Crystal record: Li3Ni2Ge3 (Pn-3m)

The starting structure is that of Li3Ag2Ge3 (Pn-3m), with Ag replaced by Ni.

Method
VASP relaxed the atoms and the lattice in PBE, with PBE PAW potentials (Li_sv, Ni_pv, Ge_d), a 520 eV cutoff, Gaussian smearing of 0.1 eV and 5×5×5 k-points along the computed cell's own vectors. The spins are collinear and spin–orbit coupling is left out, so no moment has an orbital part. An atom's moment is the part within a sphere round it, so the atoms' moments needn't add up to the cell's.

Computing times, on virtual CPUs of a shared Intel Xeon server
Method | k-points | Work | Runs | Total CPU time
PBE (VASP) | 5×5×5 | 1 cell of 16 atoms, relaxed | 4 | 35 min
A total includes any relaxation, mostly from another method's geometry, and further runs for band edges, spin states, other properties or references, whose cells and meshes can differ.

The PBE formation energy is against the pure elements, each relaxed by the same method, and has no fitted corrections. In a test on known compounds, such values lay typically 0.05 eV per atom from measured enthalpies, and over 0.18 in one case of ten. It doesn't show whether the crystal is stable against other compounds.

Structure
The crystal is cubic (Pn-3m). Its 16-atom cell in fractional coordinates:
a, b, c = 5.907, 5.907, 5.907 Å; α, β, γ = 90°, 90°, 90°
Li 0 0 0
Li 0.5 0.5 0.5
Li 0.75 0.25 0.25
Li 0.25 0.25 0.75
Li 0.25 0.75 0.25
Li 0.75 0.75 0.75
Ni 0.75 0.25 0.75
Ni 0.25 0.25 0.25
Ni 0.75 0.75 0.25
Ni 0.25 0.75 0.75
Ge 0 0.5 0.5
Ge 0 0.5 0
Ge 0 0 0.5
Ge 0.5 0.5 0
Ge 0.5 0 0
Ge 0.5 0 0.5

Spin moments in μB, in the same order of atoms:
PBE: 0.00 0.00 0.00 0.00 0.00 0.00 0.00 0.00 0.00 0.00 0.00 0.00 0.00 0.00 0.00 0.00

Results
Property | Method and value
Net spin moment of the 16-atom cell | PBE gives 0.00 μB
Formation energy | PBE gives −0.326 eV/atom
Volume | PBE gives 12.88 Å³ per atom

In PBE the state given has no atom with a moment of 0.1 μB or more, and no gap or one of under 0.1 eV. Its spins started with sizes of 1.5 μB on Ni. The crystal was first relaxed from a start with parallel spins, and two other patterns of signs were then tried at that geometry. Both ended with much the same moments as the first. An order that wasn't tried may lie lower. The relaxation kept the symmetry of the atoms and their starting spins. Any distortions of under 0.02 Å were then averaged out.